Relaxed structures: TaSn2Se6

One point defect at a time was put into a sheet of TaSn2Se6: Se vacancy (next to 1 Sn and 2 Ta); Se vacancy (next to 3 Sn); Se-on-Sn antisite. The perfect cell has 27 atoms. Its lattice was held, and the atoms relaxed.

A sheet of TaSn2Se6, relaxed in r2SCAN:
27
Lattice="1.9944 -10.9595 0 8.978 7.295 0 0 0 16.3063" pbc="T T F"
Se 5.804 -6.492 6.541
Se 5.139 -2.839 6.541
Se 4.474 0.814 6.541
Se 2.686 -8.947 6.626
Se 2.021 -5.293 6.626
Se 1.356 -1.64 6.626
Se 8.902 -4.041 6.661
Se 8.237 -0.388 6.661
Se 7.573 3.265 6.661
Sn 4.345 -4.871 8.106
Sn 3.68 -1.217 8.106
Sn 3.015 2.436 8.106
Ta 1.33 -7.306 8.153
Sn 7.957 -6.1 8.2
Ta 0.665 -3.653 8.153
Sn 7.292 -2.447 8.2
Ta 0 0 8.153
Sn 6.627 1.206 8.2
Se 3.4 -6.93 9.645
Se 2.735 -3.276 9.645
Se 2.07 0.377 9.645
Se 9.616 -2.024 9.681
Se 8.951 1.629 9.681
Se 8.287 5.282 9.681
Se 6.498 -4.479 9.766
Se 5.834 -0.826 9.766
Se 5.169 2.828 9.766

A neutral Se vacancy (next to 1 Sn and 2 Ta) in a sheet of TaSn2Se6, 27-atom cell, relaxed in r2SCAN:
26
Lattice="1.9944 -10.9595 0 8.978 7.295 0 0 0 16.3063" pbc="T T F"
Se 2.912 -9.073 6.318
Se 1.523 -1.442 6.318
Se 5.746 -6.501 6.65
Se 8.798 -4.06 6.637
Se 5.082 -2.851 6.65
Se 4.543 0.827 6.584
Se 8.268 -0.411 6.779
Se 7.593 3.297 6.779
Se 1.837 -5.327 6.88
Ta 1.555 -7.766 7.836
Ta 0.714 -3.144 7.836
Ta 10.965 -3.666 7.91
Sn 4.209 -4.895 8.214
Sn 3.748 -1.209 8.223
Sn 6.554 1.193 8.233
Sn 3.082 2.452 8.223
Sn 7.929 -6.061 8.318
Sn 7.279 -2.494 8.318
Se 9.702 -2.077 9.594
Se 2.074 0.377 9.551
Se 8.348 5.362 9.594
Se 3.267 -7.04 9.654
Se 2.572 -3.22 9.654
Se 6.368 -4.502 9.877
Se 5.828 -0.812 9.897
Se 5.168 2.813 9.897

A neutral Se vacancy (next to 1 Sn and 2 Ta) in a sheet of TaSn2Se6, 27-atom cell, relaxed in PBEsol:
26
Lattice="1.9676 -10.8122 0 8.9324 7.2106 0 0 0 16.3063" pbc="T T F"
Se 2.914 -8.954 6.28
Se 1.541 -1.406 6.28
Se 8.727 -3.997 6.633
Se 4.495 0.818 6.576
Se 5.72 -6.399 6.666
Se 5.067 -2.808 6.666
Se 8.212 -0.39 6.783
Se 7.548 3.258 6.783
Se 1.826 -5.253 6.864
Ta 1.548 -7.652 7.796
Ta 0.72 -3.105 7.796
Ta 0.002 0 7.848
Sn 3.717 -1.19 8.244
Sn 6.495 1.182 8.237
Sn 3.06 2.424 8.244
Sn 7.878 -5.971 8.347
Sn 4.193 -4.822 8.251
Sn 7.237 -2.449 8.347
Se 9.67 -2.039 9.567
Se 2.003 0.365 9.552
Se 8.332 5.315 9.567
Se 3.187 -6.949 9.66
Se 2.502 -3.186 9.66
Se 6.328 -4.434 9.922
Se 5.786 -0.785 9.927
Se 5.138 2.773 9.927

A neutral Se vacancy (next to 3 Sn) in a sheet of TaSn2Se6, 27-atom cell, relaxed in r2SCAN:
26
Lattice="1.9944 -10.9595 0 8.978 7.295 0 0 0 16.3063" pbc="T T F"
Se 5.854 -6.538 6.376
Se 5.169 -2.779 6.376
Se 2.493 -9.098 6.671
Se 1.944 -5.307 6.666
Se 8.864 -4.048 6.707
Se 1.123 -1.566 6.671
Se 8.206 -0.29 6.736
Se 7.577 3.162 6.736
Sn 4.362 -4.867 7.865
Sn 3.644 -1.053 7.97
Sn 3.039 2.27 7.97
Sn 7.889 -6.123 8.059
Sn 7.221 -2.45 8.059
Ta 1.432 -7.415 8.219
Ta 0.722 -3.516 8.219
Ta 10.951 -3.668 8.473
Sn 7.014 1.276 8.575
Se 3.543 -6.987 9.514
Se 2.849 -3.172 9.514
Se 6.44 -4.489 9.628
Se 9.468 -1.985 9.732
Se 5.886 -0.804 9.713
Se 5.225 2.826 9.713
Se 8.162 5.193 9.732
Se 1.881 0.342 9.874
Se 9.199 1.674 9.875

A neutral Se vacancy (next to 3 Sn) in a sheet of TaSn2Se6, 27-atom cell, relaxed in PBEsol:
26
Lattice="1.9676 -10.8122 0 8.9324 7.2106 0 0 0 16.3063" pbc="T T F"
Se 5.8 -6.471 6.333
Se 5.116 -2.713 6.333
Se 2.471 -8.983 6.692
Se 1.889 -5.241 6.689
Se 8.863 -3.972 6.691
Se 1.115 -1.534 6.692
Se 8.214 -0.256 6.735
Se 7.597 3.133 6.735
Sn 4.309 -4.801 7.832
Sn 7.821 -6.036 8.013
Sn 7.161 -2.408 8.013
Sn 3.603 -1.016 7.955
Sn 3.014 2.22 7.955
Ta 1.407 -7.32 8.282
Ta 0.705 -3.466 8.282
Ta 10.874 -3.606 8.49
Sn 6.982 1.271 8.585
Se 3.535 -6.892 9.525
Se 2.848 -3.117 9.525
Se 6.38 -4.424 9.591
Se 5.82 -0.801 9.694
Se 5.164 2.8 9.694
Se 9.377 -1.957 9.755
Se 8.087 5.135 9.755
Se 1.902 0.346 9.877
Se 9.162 1.667 9.92

A neutral Se-on-Sn antisite in a sheet of TaSn2Se6, 27-atom cell, relaxed in r2SCAN:
27
Lattice="1.9944 -10.9595 0 8.978 7.295 0 0 0 16.3063" pbc="T T F"
Se 5.768 -6.576 6.483
Se 5.16 -2.835 6.455
Se 4.412 0.88 6.483
Se 2.663 -8.951 6.712
Se 1.955 -5.296 6.714
Se 8.96 -4.022 6.656
Se 1.293 -1.661 6.714
Se 8.298 -0.385 6.656
Se 7.62 3.274 6.676
Se 3.104 2.452 7.94
Sn 7.994 -6.077 8.136
Sn 4.307 -4.87 8.053
Sn 7.287 -2.448 8.099
Sn 3.645 -1.231 8.053
Sn 6.67 1.197 8.136
Ta 1.392 -7.309 8.31
Ta 0.058 0.024 8.31
Ta 9.632 3.64 8.336
Se 3.461 -6.958 9.638
Se 2.117 0.425 9.638
Se 5.106 2.816 9.647
Se 6.5 -4.484 9.68
Se 2.746 -3.274 9.679
Se 9.553 -2.036 9.726
Se 5.833 -0.82 9.68
Se 8.886 1.612 9.764
Se 8.22 5.275 9.764

A neutral Se-on-Sn antisite in a sheet of TaSn2Se6, 27-atom cell, relaxed in PBEsol:
27
Lattice="1.9676 -10.8122 0 8.9324 7.2106 0 0 0 16.3063" pbc="T T F"
Se 5.722 -6.5 6.444
Se 5.131 -2.79 6.383
Se 4.377 0.891 6.444
Se 8.973 -3.944 6.646
Se 8.32 -0.356 6.646
Se 1.895 -5.221 6.747
Se 1.246 -1.654 6.747
Se 7.658 3.255 6.691
Se 2.648 -8.827 6.767
Sn 4.283 -4.804 7.986
Sn 7.237 -2.406 8.044
Sn 3.628 -1.203 7.986
Se 3.028 2.413 7.982
Sn 7.9 -6.008 8.092
Sn 6.589 1.198 8.092
Ta 1.344 -7.203 8.37
Ta 0.032 0.007 8.37
Ta 9.578 3.605 8.437
Se 3.475 -6.874 9.627
Se 6.441 -4.408 9.643
Se 5.787 -0.813 9.643
Se 2.142 0.449 9.627
Se 2.773 -3.219 9.673
Se 5.072 2.785 9.655
Se 9.455 -2.003 9.762
Se 8.814 1.588 9.817
Se 8.152 5.223 9.817
